Crystal record: CaMnSiO5 (C2/c)

The starting structure is that of CaSnSiO5 (P-1), with Sn replaced by Mn.

Method
VASP relaxed the atoms and the lattice in PBE+U, with PBE PAW potentials (O, Si, Ca_pv, Mn_pv), a 520 eV cutoff, Gaussian smearing of 0.05 eV, U = 3.9 eV on Mn d and 5×5×4 k-points along the computed cell's own vectors. r2SCAN was run once at that geometry, with no U, from the same starting spins. The spins are collinear and spin–orbit coupling is left out, so no moment has an orbital part. An atom's moment is the part within a sphere round it, so the atoms' moments needn't add up to the cell's. In a test, such moments on V to Ni lay typically 0.2 to 0.4 μB from measured ordered moments. In a test, a search of spin orders like the one below ended with antiparallel spins for three in four known antiferromagnets, and with parallel ones for seven in eight ferromagnets.

Computing times, on virtual CPUs of a shared Intel Xeon server
Method | k-points | Work | Runs | Total CPU time
PBE+U (VASP) | 5×5×4 | 1 cell of 16 atoms, relaxed | 3 | 47 min
r2SCAN (VASP) | 5×5×4 | 1 cell of 16 atoms, fixed geometry | 1 | 36 min
A total includes any relaxation, mostly from another method's geometry, and further runs for band edges, spin states, other properties or references, whose cells and meshes can differ.

The PBE+U formation energy is against the pure elements, each relaxed by the same method but with no U on Mn. It includes the fitted corrections of Wang et al. (2021) that the Materials Project uses: −0.687 eV for each O and −1.668 eV for each Mn. In a test on known compounds, such values lay typically 0.05 eV per atom from measured enthalpies, and over 0.18 in one case of ten. It doesn't show whether the crystal is stable against other compounds.

Structure
The crystal is monoclinic (C2/c). Its 16-atom cell in POSCAR format:
CaMnSiO5
1.0
5.44 0.0222 -0.0332
-1.4862 5.2332 -0.0247
-1.717 -2.2927 6.3855
O Si Ca Mn
10 2 2 2
Direct
0.4272 0.5728 0.75
0.5728 0.4272 0.25
0.1229 0.2545 0.9119
0.8771 0.7455 0.0881
0.7455 0.8771 0.5881
0.2545 0.1229 0.4119
0.1906 0.6062 0.386
0.8094 0.3938 0.614
0.3938 0.8094 0.114
0.6062 0.1906 0.886
0.8143 0.1857 0.75
0.1857 0.8143 0.25
0.8305 0.1695 0.25
0.1695 0.8305 0.75
0.5 0.5 0.5
0.5 0.5 0

Spin moments in μB, in the same order of atoms:
PBE+U: 0.00 0.00 −0.04 −0.04 −0.03 −0.03 −0.03 −0.03 −0.03 −0.03 0.00 0.00 0.01 0.01 3.08 3.08
r2SCAN: 0.09 0.09 −0.01 −0.01 −0.01 −0.01 −0.01 −0.01 −0.01 −0.01 0.00 0.00 0.01 0.01 2.85 2.85

Results
Net spin moment of the 16-atom cell: PBE+U gives 6.00 μB, r2SCAN gives 5.98 μB
Formation energy: PBE+U gives −2.823 eV/atom
Volume: PBE+U gives 11.33 Å³ per atom

In PBE+U the state given has parallel spins, and a gap at the computed k-points. Its spins started with sizes of 5 μB on Mn. The crystal was first relaxed from a start with parallel spins, and one other pattern of signs was then tried at that geometry. The first state is the one given. The other had antiparallel spins that cancel, and lay 5 meV per atom of Mn above it. So small a difference leaves the true order open. The relaxation kept the symmetry of the atoms and their starting spins. Any distortions of under 0.02 Å were then averaged out. The crystal started in the space group P-1 and ended in C2/c.